Crystal record: Ba2SrGaO (P4/mmm)

Ba2SrGaO was modelled from Ba2SrInO (P4/mmm) by replacing In by Ga.

Our DFT code relaxed the cell in r2SCAN, with our DFT code's soft PAW datasets, plane waves to 500 eV, Gaussian smearing of 0.1 eV. A copy was also relaxed with the hybrid HSE06 (our DFT code), PBEsol (our DFT code) and the machine-learned potential MACE-MPA-0.

Computing times, on virtual CPUs of a shared AMD EPYC server
Method | k-points | One run
r2SCAN (our DFT code) | 7×7×7 | 36 s on 1 CPU
r2SCAN (VASP) | 7×7×7 | not given
PBEsol (our DFT code) | 7×7×7 | 28 s on 1 CPU
MS-PBEl (VASP) | 7×7×7 | not given
LAK (VASP) | 7×7×7 | not given
HSE06 (our DFT code) | 6×6×6 | 28 s on 4 CPUs
MACE-MPA-0 | n/a | under 1 s on 1 CPU
One run is the wall time to compute the 5-atom cell from scratch, at fixed geometry with those k-points, plus any analysis of its bands, orbitals and charges, which differs between methods.

A machine-learned potential finds that this structure, once disturbed, distorts and gains at least 14 meV per atom. HSE06 tends to make a metal's bands too wide and its moments too large, so a GGA is often nearer to measurement. The density of states is a broadened average over interpolated bands, and can be 20% or more from the value at the Fermi level itself.

Property | r2SCAN | HSE06 | PBEsol | MACE-MPA-0
Formation energy (eV/atom) | −1.311 | −1.190 | −1.219 | −1.201
Volume per atom (Å³) | 30.33 | 30.60 | 29.10 | 31.10
Bulk modulus (GPa) | 37 | 35 | 39 | 32
Density of states at E_F (states/eV per atom) | 0.69 | 0.52 | 0.71 | n/a
Shear modulus (GPa) | 22 | 22 | 22 | 20
Debye temperature from elasticity (K) | 225 | 224 | 225 | 216
Highest phonon at Γ (cm⁻¹) | n/a | 258 | 246 | 208

It has no band gap in r2SCAN. It has none in HSE06 either.

At 0 K, PBEsol finds no imaginary vibration at the zone centre, though MACE-MPA-0 finds it unstable, with imaginary vibration in a supercell of 40 atoms (down to 42i cm⁻¹).

data_Ba2SrGaO
_symmetry_space_group_name_H-M 'P4/mmm'
_symmetry_Int_Tables_number 123
_cell_length_a 5.487
_cell_length_b 5.487
_cell_length_c 5.037
_cell_angle_alpha 90
_cell_angle_beta 90
_cell_angle_gamma 90
loop_
_atom_site_label
_atom_site_fract_x
_atom_site_fract_y
_atom_site_fract_z
O1 0 0 0.5
Sr1 0 0 0
Ga1 0.5 0.5 0
Ba1 0 0.5 0.5